MoSnO4 (Pmn21)

MoSnO4 was modelled from TiSnO4 (Pmn21; itself made from SnO2 by substitution) by replacing Ti by Mo.

How was it computed?
VASP relaxed the cell in PBEsol, with PBE PAW potentials (O, Mo_sv, Sn_d), a 520 eV cutoff, Gaussian smearing of 0.1 eV. That geometry also served for rSCAN (VASP). A copy was also relaxed with the machine-learned potential CHGNet 0.3.0.

Computing times, on virtual CPUs of a shared server
Method | k-points | One run
PBEsol (VASP) | 10×3×6 | 4 min on 4 CPUs
rSCAN (VASP) | 10×3×6 | 3.9 min on 16 CPUs
CHGNet 0.3.0 | n/a | under 1 s on 1 CPU
One run is the wall time to compute the 12-atom cell from scratch, at fixed geometry with those k-points, plus any analysis of its bands, orbitals and charges, which differs between methods.

PBEsol often misses the gap of magnetic compounds like this one. The density of states is a broadened average over interpolated bands, and can be 20% or more from the value at the Fermi level itself. Bulk MoSnO4 was computed with parallel spins. At its relaxed geometry under PBEsol, one antiparallel start ends about 105 meV per magnetic atom higher, and no other order was tried.

Where are the atoms?
The crystal is orthorhombic (Pmn21). Its primitive cell in extended XYZ format, in Å:
12
Lattice="-3.194 0 0 0 9.3846 0 0 0 -4.7165" pbc="T T T"
O 0 4.949 -1.455
O 0 2.024 -3.226
O -1.597 2.527 -0.928
O -1.597 4.436 -3.813
O 0 0.246 -1.446
O 0 6.857 -3.286
O -1.597 7.36 -0.868
O -1.597 9.139 -3.805
Mo -1.597 1.116 -2.379
Mo 0 8.268 -0.02
Sn 0 3.485 -4.715
Sn -1.597 5.899 -2.357

What does the calculation predict?
Property | Method and value
Formation energy (eV/atom) | PBEsol gives −1.793
Spin moment per atom (μB) | PBEsol gives 0.33, rSCAN gives 0.33
Volume per atom (Å³) | PBEsol gives 11.78, CHGNet 0.3.0 gives 12.39
Density of states within 0.4 eV of E_F (states/eV per atom) | PBEsol gives 0.23, rSCAN gives 0.12

It has no band gap in PBEsol, and the states at the Fermi level are mainly Mo d.

What has been measured?
A sample of this composition has been made, with a cell that fits P213 (Hayashi et al., 2016).

What is known of its stability?
At 0 K, CHGNet 0.3.0 finds it unstable, with imaginary vibration at the zone centre (down to 226i cm⁻¹).